Relaxed structures: SnS2

In SnS2, one S atom in 16 (site 2 of 2) was replaced by Te, I or Bi. All runs used one cell of 24 atoms, in which the atoms and the lattice relaxed.

SnS2 (P63mc), relaxed in r2SCAN+D3(BJ)-ATM (our DFT code):
{"group": "P6_3mc", "cell": {"a": 3.662, "c": 12.017}, "sites": [["S", "2a", 0, 0, 0.3783], ["S", "2b", "1/3", "2/3", 0.6216], ["Sn", "2b", "1/3", "2/3", 0]]}

SnS2 (P63mc), relaxed in HSE06+D3(BJ) (VASP):
{"group": "P6_3mc", "cell": {"a": 3.621, "c": 11.448}, "sites": [["S", "2a", 0, 0, 0.3733], ["S", "2b", "1/3", "2/3", 0.6266], ["Sn", "2b", "1/3", "2/3", 0.0001]]}

Te substituting for S (site 2 of 2) in SnS2 (P63mc), 1 in 16, relaxed in r2SCAN+D3(BJ) (our DFT code):
{"group": "P3m1", "cell": {"a": 7.372, "c": 12.161}, "sites": [["S", "1b", "1/3", "2/3", 0.1152], ["S", "1b", "1/3", "2/3", 0.6278], ["S", "1c", "2/3", "1/3", 0.8756], ["S", "3d", 0.0008, 0.5004, 0.3881], ["S", "3d", 0.1664, 0.3329, 0.8759], ["S", "3d", 0.3333, 0.1667, 0.6272], ["S", "3d", 0.3349, 0.1674, 0.1147], ["Sn", "1a", 0, 0, 0.9954], ["Sn", "1c", "2/3", "1/3", 0.5069], ["Sn", "3d", 0.0003, 0.5002, 0.9948], ["Sn", "3d", 0.1681, 0.3362, 0.5076], ["Te", "1a", 0, 0, 0.354]]}

Te substituting for S (site 2 of 2) in SnS2 (P63mc), 1 in 16, relaxed in rVV10 (our DFT code):
{"group": "P3m1", "cell": {"a": 7.534, "c": 11.947}, "sites": [["S", "1b", "1/3", "2/3", 0.1201], ["S", "1b", "1/3", "2/3", 0.6325], ["S", "1c", "2/3", "1/3", 0.871], ["S", "3d", 0.0011, 0.5006, 0.3835], ["S", "3d", 0.1665, 0.333, 0.8712], ["S", "3d", 0.334, 0.167, 0.6321], ["S", "3d", 0.335, 0.1675, 0.1195], ["Sn", "1a", 0, 0, 0.9946], ["Sn", "1c", "2/3", "1/3", 0.5063], ["Sn", "3d", 0.0005, 0.5002, 0.9949], ["Sn", "3d", 0.1682, 0.3364, 0.5078], ["Te", "1a", 0, 0, 0.3486]]}

Te substituting for S (site 2 of 2) in SnS2 (P63mc), 1 in 16, relaxed in r2SCAN+D3(BJ)-ATM (our DFT code):
{"group": "P3m1", "cell": {"a": 7.378, "c": 12.259}, "sites": [["S", "1b", "1/3", "2/3", 0.1141], ["S", "1b", "1/3", "2/3", 0.6269], ["S", "1c", "2/3", "1/3", 0.8765], ["S", "3d", 0.0007, 0.5003, 0.3892], ["S", "3d", 0.1665, 0.3329, 0.8767], ["S", "3d", 0.3332, 0.1666, 0.6263], ["S", "3d", 0.3347, 0.1673, 0.1137], ["Sn", "1a", 0, 0, 0.9953], ["Sn", "1c", "2/3", "1/3", 0.5071], ["Sn", "3d", 0.0003, 0.5002, 0.9948], ["Sn", "3d", 0.1681, 0.3361, 0.5076], ["Te", "1a", 0, 0, 0.355]]}

Te substituting for S (site 2 of 2) in SnS2 (P63mc), 1 in 16, relaxed in HSE06+D3(BJ) (VASP):
{"group": "P3m1", "cell": {"a": 7.293, "c": 11.65}, "sites": [["S", "1b", "1/3", "2/3", 0.1202], ["S", "1b", "1/3", "2/3", 0.632], ["S", "1c", "2/3", "1/3", 0.8717], ["S", "3d", 0.0013, 0.5007, 0.3829], ["S", "3d", 0.1663, 0.3327, 0.8723], ["S", "3d", 0.3344, 0.1672, 0.631], ["S", "3d", 0.3357, 0.1678, 0.1196], ["Sn", "1a", 0, 0, 0.9961], ["Sn", "1c", "2/3", "1/3", 0.505], ["Sn", "3d", 0.0004, 0.5002, 0.9952], ["Sn", "3d", 0.1681, 0.3361, 0.5075], ["Te", "1a", 0, 0, 0.3496]]}

I substituting for S (site 2 of 2) in SnS2 (P63mc), 1 in 16, relaxed in r2SCAN+D3(BJ) (our DFT code):
{"group": "P3m1", "cell": {"a": 7.385, "c": 12.251}, "sites": [["I", "1a", 0, 0, 0.3492], ["S", "1b", "1/3", "2/3", 0.1114], ["S", "1b", "1/3", "2/3", 0.6381], ["S", "1c", "2/3", "1/3", 0.8732], ["S", "3d", 0.0016, 0.5008, 0.3907], ["S", "3d", 0.1665, 0.333, 0.8739], ["S", "3d", 0.335, 0.1675, 0.6273], ["S", "3d", 0.3357, 0.1679, 0.1107], ["Sn", "1a", 0, 0, 0.9926], ["Sn", "1c", "2/3", "1/3", 0.5058], ["Sn", "3d", 0.0004, 0.5002, 0.9919], ["Sn", "3d", 0.1729, 0.3457, 0.5155]]}

I substituting for S (site 2 of 2) in SnS2 (P63mc), 1 in 16, relaxed in rVV10 (our DFT code):
{"group": "P3m1", "cell": {"a": 7.549, "c": 12.064}, "sites": [["I", "1a", 0, 0, 0.3444], ["S", "1b", "1/3", "2/3", 0.1154], ["S", "1b", "1/3", "2/3", 0.6434], ["S", "1c", "2/3", "1/3", 0.868], ["S", "3d", 0.0031, 0.5015, 0.3865], ["S", "3d", 0.1662, 0.3324, 0.8693], ["S", "3d", 0.335, 0.1675, 0.6322], ["S", "3d", 0.3365, 0.1683, 0.1146], ["Sn", "1a", 0, 0, 0.9922], ["Sn", "1c", "2/3", "1/3", 0.5049], ["Sn", "3d", 0.0004, 0.5002, 0.9914], ["Sn", "3d", 0.173, 0.346, 0.5166]]}

I substituting for S (site 2 of 2) in SnS2 (P63mc), 1 in 16, relaxed in r2SCAN+D3(BJ)-ATM (our DFT code):
{"group": "P3m1", "cell": {"a": 7.391, "c": 12.349}, "sites": [["I", "1a", 0, 0, 0.3499], ["S", "1b", "1/3", "2/3", 0.1102], ["S", "1b", "1/3", "2/3", 0.6372], ["S", "1c", "2/3", "1/3", 0.8741], ["S", "3d", 0.0015, 0.5007, 0.3919], ["S", "3d", 0.1666, 0.3331, 0.8746], ["S", "3d", 0.3348, 0.1674, 0.6265], ["S", "3d", 0.3355, 0.1677, 0.1096], ["Sn", "1a", 0, 0, 0.9924], ["Sn", "1c", "2/3", "1/3", 0.5062], ["Sn", "3d", 0.0004, 0.5002, 0.9918], ["Sn", "3d", 0.1729, 0.3457, 0.5155]]}

I substituting for S (site 2 of 2) in SnS2 (P63mc), 1 in 16, relaxed in HSE06+D3(BJ) (VASP):
{"group": "P3m1", "cell": {"a": 7.304, "c": 11.749}, "sites": [["I", "1a", 0, 0, 0.3461], ["S", "1b", "1/3", "2/3", 0.1164], ["S", "1b", "1/3", "2/3", 0.6424], ["S", "1c", "2/3", "1/3", 0.8694], ["S", "3d", 0.002, 0.501, 0.3852], ["S", "3d", 0.1662, 0.3324, 0.8706], ["S", "3d", 0.3365, 0.1682, 0.6304], ["S", "3d", 0.3367, 0.1683, 0.1156], ["Sn", "1a", 0, 0, 0.9937], ["Sn", "1c", "2/3", "1/3", 0.5035], ["Sn", "3d", 0.0004, 0.5002, 0.9924], ["Sn", "3d", 0.173, 0.3459, 0.5154]]}

Bi substituting for S (site 2 of 2) in SnS2 (P63mc), 1 in 16, relaxed in r2SCAN+D3(BJ) (our DFT code):
{"group": "P3m1", "cell": {"a": 7.344, "c": 12.22}, "sites": [["Bi", "1a", 0, 0, 0.3393], ["S", "1b", "1/3", "2/3", 0.1155], ["S", "1b", "1/3", "2/3", 0.6263], ["S", "1c", "2/3", "1/3", 0.8767], ["S", "3d", 0.1666, 0.3331, 0.8758], ["S", "3d", 0.3334, 0.1667, 0.1151], ["S", "3d", 0.3414, 0.1707, 0.6312], ["S", "3d", 0.5009, 0.0018, 0.3858], ["Sn", "1a", 0, 0, 0.994], ["Sn", "1c", "2/3", "1/3", 0.5047], ["Sn", "3d", 0.001, 0.5005, 0.995], ["Sn", "3d", 0.1655, 0.3311, 0.5115]]}

Bi substituting for S (site 2 of 2) in SnS2 (P63mc), 1 in 16, relaxed in rVV10 (our DFT code):
{"group": "P3m1", "cell": {"a": 7.511, "c": 11.981}, "sites": [["Bi", "1a", 0, 0, 0.3279], ["S", "1b", "1/3", "2/3", 0.1224], ["S", "1b", "1/3", "2/3", 0.6308], ["S", "1c", "2/3", "1/3", 0.8736], ["S", "3d", 0.167, 0.3339, 0.8713], ["S", "3d", 0.3311, 0.1656, 0.1216], ["S", "3d", 0.3429, 0.1715, 0.6359], ["S", "3d", 0.5009, 0.0019, 0.38], ["Sn", "1a", 0, 0, 0.9918], ["Sn", "1c", "2/3", "1/3", 0.5024], ["Sn", "3d", 0.0021, 0.501, 0.9962], ["Sn", "3d", 0.1658, 0.3315, 0.5119]]}

Bi substituting for S (site 2 of 2) in SnS2 (P63mc), 1 in 16, relaxed in r2SCAN+D3(BJ)-ATM (our DFT code):
{"group": "P3m1", "cell": {"a": 7.351, "c": 12.312}, "sites": [["Bi", "1a", 0, 0, 0.3405], ["S", "1b", "1/3", "2/3", 0.1146], ["S", "1b", "1/3", "2/3", 0.6253], ["S", "1c", "2/3", "1/3", 0.8776], ["S", "3d", 0.1666, 0.3331, 0.8768], ["S", "3d", 0.3334, 0.1667, 0.1142], ["S", "3d", 0.3412, 0.1706, 0.6302], ["S", "3d", 0.501, 0.002, 0.3867], ["Sn", "1a", 0, 0, 0.9942], ["Sn", "1c", "2/3", "1/3", 0.5048], ["Sn", "3d", 0.0009, 0.5005, 0.995], ["Sn", "3d", 0.1655, 0.3311, 0.5113]]}

Bi substituting for S (site 2 of 2) in SnS2 (P63mc), 1 in 16, relaxed in HSE06+D3(BJ) (our DFT code):
{"group": "P3m1", "cell": {"a": 7.274, "c": 11.836}, "sites": [["Bi", "1a", 0, 0, 0.3366], ["S", "1b", "1/3", "2/3", 0.1184], ["S", "1b", "1/3", "2/3", 0.6286], ["S", "1c", "2/3", "1/3", 0.8733], ["S", "3d", 0.0014, 0.5007, 0.3849], ["S", "3d", 0.1669, 0.3339, 0.8725], ["S", "3d", 0.3347, 0.1673, 0.1175], ["S", "3d", 0.3387, 0.1693, 0.6347], ["Sn", "1a", 0, 0, 0.9933], ["Sn", "1c", "2/3", "1/3", 0.506], ["Sn", "3d", 0.0009, 0.5004, 0.9945], ["Sn", "3d", 0.1648, 0.3297, 0.5106]]}
